Relaxed structures: Ta5Si3

In Ta5Si3, every Ta atom was replaced by Zr or Mo. Each began in the structure of Ta5Si3, and the atoms and the lattice relaxed within its symmetry.

Zr5Si3 (I4/mcm), relaxed in PBE (VASP):
{"group": "I4/mcm", "cell": {"a": 7.005, "c": 12.496}, "sites": [["Si", "4a", 0, 0, 0.25], ["Si", "8h", 0.1274, 0.3726, 0], ["Zr", "4c", 0, 0, 0], ["Zr", "16l", 0.1664, 0.3336, 0.3525]]}

Mo5Si3 (I4/mcm), relaxed in PBE (VASP):
{"group": "I4/mcm", "cell": {"a": 6.389, "c": 11.449}, "sites": [["Mo", "4c", 0, 0, 0], ["Mo", "16l", 0.1634, 0.3366, 0.3502], ["Si", "4a", 0, 0, 0.25], ["Si", "8h", 0.1334, 0.3666, 0]]}

Mo5Si3 (I4/mcm), held on the lattice of Ta5Si3, relaxed in PBE (VASP):
{"group": "I4/mcm", "cell": {"a": 6.557, "c": 11.936}, "sites": [["Mo", "4c", 0, 0, 0], ["Mo", "16l", 0.1649, 0.3351, 0.3517], ["Si", "4a", 0, 0, 0.25], ["Si", "8h", 0.1335, 0.3665, 0]]}
